Relaxed structures: RhCu7

Biaxial strain was applied to RhCu7 in the (001) plane. Positive strain is tensile. The atoms and the rest of the lattice relaxed, so that the only stress is the imposed one.

RhCu7 (Fm-3m), relaxed in LDA (our DFT code):
{"group": "Fm-3m", "cell": {"a": 7.12}, "sites": [["Cu", "4b", 0, 0, 0.5], ["Cu", "24d", 0, 0.25, 0.25], ["Rh", "4a", 0, 0, 0]]}

RhCu7 (Fm-3m), relaxed in r2SCAN+rVV10 (our DFT code):
{"group": "Fm-3m", "cell": {"a": 7.203}, "sites": [["Cu", "4b", 0, 0, 0.5], ["Cu", "24d", 0, 0.25, 0.25], ["Rh", "4a", 0, 0, 0]]}

RhCu7 (Fm-3m), relaxed in HSE06 (our DFT code):
{"group": "Fm-3m", "cell": {"a": 7.315}, "sites": [["Cu", "4b", 0, 0, 0.5], ["Cu", "24d", 0, 0.25, 0.25], ["Rh", "4a", 0, 0, 0]]}

RhCu7 (Fm-3m), -2% biaxial strain in the (001) plane, relaxed in r2SCAN (our DFT code):
{"group": "I4/mmm", "cell": {"a": 5.012, "c": 7.439}, "sites": [["Cu", "2b", 0, 0, 0.5], ["Cu", "4c", 0, 0.5, 0], ["Cu", "8f", 0.25, 0.25, 0.25], ["Rh", "2a", 0, 0, 0]]}

RhCu7 (Fm-3m), -2% biaxial strain in the (001) plane, relaxed in PBEsol (VASP):
{"group": "I4/mmm", "cell": {"a": 4.996, "c": 7.412}, "sites": [["Cu", "2b", 0, 0, 0.5], ["Cu", "4c", 0, 0.5, 0], ["Cu", "8f", 0.25, 0.25, 0.25], ["Rh", "2a", 0, 0, 0]]}

RhCu7 (Fm-3m), -2% biaxial strain in the (001) plane, relaxed in LDA (our DFT code):
{"group": "I4/mmm", "cell": {"a": 4.933, "c": 7.322}, "sites": [["Cu", "2b", 0, 0, 0.5], ["Cu", "4c", 0, 0.5, 0], ["Cu", "8f", 0.25, 0.25, 0.25], ["Rh", "2a", 0, 0, 0]]}

RhCu7 (Fm-3m), -2% biaxial strain in the (001) plane, relaxed in r2SCAN+rVV10 (our DFT code):
{"group": "I4/mmm", "cell": {"a": 4.991, "c": 7.409}, "sites": [["Cu", "2b", 0, 0, 0.5], ["Cu", "4c", 0, 0.5, 0], ["Cu", "8f", 0.25, 0.25, 0.25], ["Rh", "2a", 0, 0, 0]]}

RhCu7 (Fm-3m), -2% biaxial strain in the (001) plane, relaxed in HSE06 (our DFT code):
{"group": "I4/mmm", "cell": {"a": 5.069, "c": 7.523}, "sites": [["Cu", "2b", 0, 0, 0.5], ["Cu", "4c", 0, 0.5, 0], ["Cu", "8f", 0.25, 0.25, 0.25], ["Rh", "2a", 0, 0, 0]]}

RhCu7 (Fm-3m), -1% biaxial strain in the (001) plane, relaxed in r2SCAN (our DFT code):
{"group": "I4/mmm", "cell": {"a": 5.063, "c": 7.337}, "sites": [["Cu", "2b", 0, 0, 0.5], ["Cu", "4c", 0, 0.5, 0], ["Cu", "8f", 0.25, 0.25, 0.25], ["Rh", "2a", 0, 0, 0]]}

RhCu7 (Fm-3m), -1% biaxial strain in the (001) plane, relaxed in PBEsol (VASP):
{"group": "I4/mmm", "cell": {"a": 5.047, "c": 7.313}, "sites": [["Cu", "2b", 0, 0, 0.5], ["Cu", "4c", 0, 0.5, 0], ["Cu", "8f", 0.25, 0.25, 0.25], ["Rh", "2a", 0, 0, 0]]}

RhCu7 (Fm-3m), -1% biaxial strain in the (001) plane, relaxed in LDA (our DFT code):
{"group": "I4/mmm", "cell": {"a": 4.984, "c": 7.223}, "sites": [["Cu", "2b", 0, 0, 0.5], ["Cu", "4c", 0, 0.5, 0], ["Cu", "8f", 0.25, 0.25, 0.25], ["Rh", "2a", 0, 0, 0]]}

RhCu7 (Fm-3m), -1% biaxial strain in the (001) plane, relaxed in r2SCAN+rVV10 (our DFT code):
{"group": "I4/mmm", "cell": {"a": 5.042, "c": 7.307}, "sites": [["Cu", "2b", 0, 0, 0.5], ["Cu", "4c", 0, 0.5, 0], ["Cu", "8f", 0.25, 0.25, 0.25], ["Rh", "2a", 0, 0, 0]]}

RhCu7 (Fm-3m), -1% biaxial strain in the (001) plane, relaxed in HSE06 (our DFT code):
{"group": "I4/mmm", "cell": {"a": 5.121, "c": 7.422}, "sites": [["Cu", "2b", 0, 0, 0.5], ["Cu", "4c", 0, 0.5, 0], ["Cu", "8f", 0.25, 0.25, 0.25], ["Rh", "2a", 0, 0, 0]]}

RhCu7 (Fm-3m), +1% biaxial strain in the (001) plane, relaxed in r2SCAN (our DFT code):
{"group": "I4/mmm", "cell": {"a": 5.165, "c": 7.125}, "sites": [["Cu", "2b", 0, 0, 0.5], ["Cu", "4c", 0, 0.5, 0], ["Cu", "8f", 0.25, 0.25, 0.25], ["Rh", "2a", 0, 0, 0]]}

RhCu7 (Fm-3m), +1% biaxial strain in the (001) plane, relaxed in PBEsol (VASP):
{"group": "I4/mmm", "cell": {"a": 5.149, "c": 7.104}, "sites": [["Cu", "2b", 0, 0, 0.5], ["Cu", "4c", 0, 0.5, 0], ["Cu", "8f", 0.25, 0.25, 0.25], ["Rh", "2a", 0, 0, 0]]}

RhCu7 (Fm-3m), +1% biaxial strain in the (001) plane, relaxed in LDA (our DFT code):
{"group": "I4/mmm", "cell": {"a": 5.085, "c": 7.015}, "sites": [["Cu", "2b", 0, 0, 0.5], ["Cu", "4c", 0, 0.5, 0], ["Cu", "8f", 0.25, 0.25, 0.25], ["Rh", "2a", 0, 0, 0]]}

RhCu7 (Fm-3m), +1% biaxial strain in the (001) plane, relaxed in r2SCAN+rVV10 (our DFT code):
{"group": "I4/mmm", "cell": {"a": 5.144, "c": 7.095}, "sites": [["Cu", "2b", 0, 0, 0.5], ["Cu", "4c", 0, 0.5, 0], ["Cu", "8f", 0.25, 0.25, 0.25], ["Rh", "2a", 0, 0, 0]]}

RhCu7 (Fm-3m), +1% biaxial strain in the (001) plane, relaxed in HSE06 (our DFT code):
{"group": "I4/mmm", "cell": {"a": 5.224, "c": 7.206}, "sites": [["Cu", "2b", 0, 0, 0.5], ["Cu", "4c", 0, 0.5, 0], ["Cu", "8f", 0.25, 0.25, 0.25], ["Rh", "2a", 0, 0, 0]]}

RhCu7 (Fm-3m), +2% biaxial strain in the (001) plane, relaxed in r2SCAN (our DFT code):
{"group": "I4/mmm", "cell": {"a": 5.216, "c": 7.016}, "sites": [["Cu", "2b", 0, 0, 0.5], ["Cu", "4c", 0, 0.5, 0], ["Cu", "8f", 0.25, 0.25, 0.25], ["Rh", "2a", 0, 0, 0]]}

RhCu7 (Fm-3m), +2% biaxial strain in the (001) plane, relaxed in PBEsol (VASP):
{"group": "I4/mmm", "cell": {"a": 5.2, "c": 6.996}, "sites": [["Cu", "2b", 0, 0, 0.5], ["Cu", "4c", 0, 0.5, 0], ["Cu", "8f", 0.25, 0.25, 0.25], ["Rh", "2a", 0, 0, 0]]}

RhCu7 (Fm-3m), +2% biaxial strain in the (001) plane, relaxed in LDA (our DFT code):
{"group": "I4/mmm", "cell": {"a": 5.135, "c": 6.907}, "sites": [["Cu", "2b", 0, 0, 0.5], ["Cu", "4c", 0, 0.5, 0], ["Cu", "8f", 0.25, 0.25, 0.25], ["Rh", "2a", 0, 0, 0]]}

RhCu7 (Fm-3m), +2% biaxial strain in the (001) plane, relaxed in r2SCAN+rVV10 (our DFT code):
{"group": "I4/mmm", "cell": {"a": 5.195, "c": 6.986}, "sites": [["Cu", "2b", 0, 0, 0.5], ["Cu", "4c", 0, 0.5, 0], ["Cu", "8f", 0.25, 0.25, 0.25], ["Rh", "2a", 0, 0, 0]]}

RhCu7 (Fm-3m), +2% biaxial strain in the (001) plane, relaxed in HSE06 (our DFT code):
{"group": "I4/mmm", "cell": {"a": 5.276, "c": 7.097}, "sites": [["Cu", "2b", 0, 0, 0.5], ["Cu", "4c", 0, 0.5, 0], ["Cu", "8f", 0.25, 0.25, 0.25], ["Rh", "2a", 0, 0, 0]]}

RhCu7 (Fm-3m), +2% biaxial strain in the (001) plane, other dimensions held, relaxed in r2SCAN (our DFT code):
{"group": "I4/mmm", "cell": {"a": 5.216, "c": 7.233}, "sites": [["Cu", "2b", 0, 0, 0.5], ["Cu", "4c", 0, 0.5, 0], ["Cu", "8f", 0.25, 0.25, 0.25], ["Rh", "2a", 0, 0, 0]]}

RhCu7 (Fm-3m), +2% biaxial strain in the (001) plane, other dimensions held, relaxed in PBEsol (VASP):
{"group": "I4/mmm", "cell": {"a": 5.2, "c": 7.21}, "sites": [["Cu", "2b", 0, 0, 0.5], ["Cu", "4c", 0, 0.5, 0], ["Cu", "8f", 0.25, 0.25, 0.25], ["Rh", "2a", 0, 0, 0]]}

RhCu7 (Fm-3m), +2% biaxial strain in the (001) plane, other dimensions held, relaxed in LDA (our DFT code):
{"group": "I4/mmm", "cell": {"a": 5.135, "c": 7.119}, "sites": [["Cu", "2b", 0, 0, 0.5], ["Cu", "4c", 0, 0.5, 0], ["Cu", "8f", 0.25, 0.25, 0.25], ["Rh", "2a", 0, 0, 0]]}

RhCu7 (Fm-3m), +2% biaxial strain in the (001) plane, other dimensions held, relaxed in r2SCAN+rVV10 (our DFT code):
{"group": "I4/mmm", "cell": {"a": 5.195, "c": 7.203}, "sites": [["Cu", "2b", 0, 0, 0.5], ["Cu", "4c", 0, 0.5, 0], ["Cu", "8f", 0.25, 0.25, 0.25], ["Rh", "2a", 0, 0, 0]]}

RhCu7 (Fm-3m), +2% biaxial strain in the (001) plane, other dimensions held, relaxed in HSE06 (our DFT code):
{"group": "I4/mmm", "cell": {"a": 5.276, "c": 7.315}, "sites": [["Cu", "2b", 0, 0, 0.5], ["Cu", "4c", 0, 0.5, 0], ["Cu", "8f", 0.25, 0.25, 0.25], ["Rh", "2a", 0, 0, 0]]}
